Relaxed structures: PbPo

Films of PbPo with (110) faces were cut to different thicknesses. Each has the bulk's composition, and bare surfaces. The in-plane lattice was held at the bulk's, and all atoms relaxed.

The (110) surface of PbPo (Fm-3m), 7.0 Å film, relaxed in r2SCAN:
6
Lattice="4.7142 0 0 0 6.6669 0 0 0 17.6493" pbc="T T F"
Po 2.357 0 6.508
Pb 2.357 3.333 6.664
Pb 0 0 8.825
Po 0 3.333 8.825
Pb 2.357 3.333 10.985
Po 2.357 0 11.142

The (110) surface of PbPo (Fm-3m), 7.0 Å film, relaxed in PBEsol:
6
Lattice="4.6459 0 0 0 6.5703 0 0 0 17.6493" pbc="T T F"
Po 2.323 0 6.544
Pb 2.323 3.285 6.665
Pb 0 0 8.825
Po 0 3.285 8.825
Pb 2.323 3.285 10.984
Po 2.323 0 11.106

The (110) surface of PbPo (Fm-3m), 7.0 Å film, relaxed in r2SCAN+rVV10:
6
Lattice="4.6803 0 0 0 6.619 0 0 0 17.6493" pbc="T T F"
Po 2.34 0 6.519
Pb 2.34 3.309 6.641
Pb 0 0 8.825
Po 0 3.309 8.825
Pb 2.34 3.309 11.008
Po 2.34 0 11.13

The (110) surface of PbPo (Fm-3m), 9.3 Å film, relaxed in r2SCAN:
8
Lattice="4.7142 0 0 0 6.6669 0 0 0 19.9739" pbc="T T F"
Po 2.357 0 6.211
Pb 2.357 3.333 6.798
Pb 0 0 8.283
Po 0 3.333 8.851
Po 2.357 0 11.123
Pb 2.357 3.333 11.691
Pb 0 0 13.176
Po 0 3.333 13.763

The (110) surface of PbPo (Fm-3m), 9.3 Å film, relaxed in PBEsol:
8
Lattice="4.6459 0 0 0 6.5703 0 0 0 19.9739" pbc="T T F"
Po 2.323 0 6.258
Pb 2.323 3.285 6.896
Pb 0 0 8.338
Po 0 3.285 8.956
Po 2.323 0 11.018
Pb 2.323 3.285 11.636
Pb 0 0 13.078
Po 0 3.285 13.716

The (110) surface of PbPo (Fm-3m), 9.3 Å film, relaxed in r2SCAN+rVV10:
8
Lattice="4.6803 0 0 0 6.619 0 0 0 19.9739" pbc="T T F"
Po 2.34 0 6.235
Pb 2.34 3.309 6.839
Pb 0 0 8.316
Po 0 3.309 8.9
Po 2.34 0 11.074
Pb 2.34 3.309 11.658
Pb 0 0 13.135
Po 0 3.309 13.739

The (110) surface of PbPo (Fm-3m), 11.6 Å film, relaxed in r2SCAN:
10
Lattice="4.7142 0 0 0 6.6669 0 0 0 22.2985" pbc="T T F"
Po 2.357 0 6.418
Pb 2.357 3.333 6.672
Pb 0 0 8.62
Po 0 3.333 8.774
Po 2.357 0 11.149
Pb 2.357 3.333 11.149
Po 0 3.333 13.524
Pb 0 0 13.678
Pb 2.357 3.333 15.626
Po 2.357 0 15.881

The (110) surface of PbPo (Fm-3m), 11.6 Å film, relaxed in PBEsol:
10
Lattice="4.6459 0 0 0 6.5703 0 0 0 22.2985" pbc="T T F"
Po 2.323 0 6.483
Pb 2.323 3.285 6.731
Pb 0 0 8.681
Po 0 3.285 8.827
Po 2.323 0 11.149
Pb 2.323 3.285 11.149
Po 0 3.285 13.472
Pb 0 0 13.617
Pb 2.323 3.285 15.567
Po 2.323 0 15.815

The (110) surface of PbPo (Fm-3m), 11.6 Å film, relaxed in r2SCAN+rVV10:
10
Lattice="4.6803 0 0 0 6.619 0 0 0 22.2985" pbc="T T F"
Po 2.34 0 6.445
Pb 2.34 3.309 6.691
Pb 0 0 8.649
Po 0 3.309 8.798
Po 2.34 0 11.149
Pb 2.34 3.309 11.149
Po 0 3.309 13.501
Pb 0 0 13.649
Pb 2.34 3.309 15.608
Po 2.34 0 15.854

The (110) surface of PbPo (Fm-3m), 13.9 Å film, relaxed in r2SCAN:
12
Lattice="4.7142 0 0 0 6.6669 0 0 0 24.6232" pbc="T T F"
Po 2.357 0 6.14
Pb 2.357 3.333 6.697
Pb 0 0 8.23
Po 0 3.333 8.758
Po 2.357 0 11.004
Pb 2.357 3.333 11.509
Pb 0 0 13.114
Po 0 3.333 13.619
Po 2.357 0 15.865
Pb 2.357 3.333 16.393
Pb 0 0 17.926
Po 0 3.333 18.483

The (110) surface of PbPo (Fm-3m), 13.9 Å film, relaxed in PBEsol:
12
Lattice="4.6459 0 0 0 6.5703 0 0 0 24.6232" pbc="T T F"
Po 2.323 0 6.255
Pb 2.323 3.285 6.852
Pb 0 0 8.357
Po 0 3.285 8.925
Po 2.323 0 10.971
Pb 2.323 3.285 11.524
Pb 0 0 13.1
Po 0 3.285 13.652
Po 2.323 0 15.698
Pb 2.323 3.285 16.267
Pb 0 0 17.771
Po 0 3.285 18.368

The (110) surface of PbPo (Fm-3m), 13.9 Å film, relaxed in r2SCAN+rVV10:
12
Lattice="4.6803 0 0 0 6.619 0 0 0 24.6232" pbc="T T F"
Po 2.34 0 6.2
Pb 2.34 3.309 6.769
Pb 0 0 8.301
Po 0 3.309 8.841
Po 2.34 0 10.993
Pb 2.34 3.309 11.51
Pb 0 0 13.113
Po 0 3.309 13.631
Po 2.34 0 15.782
Pb 2.34 3.309 16.322
Pb 0 0 17.854
Po 0 3.309 18.423
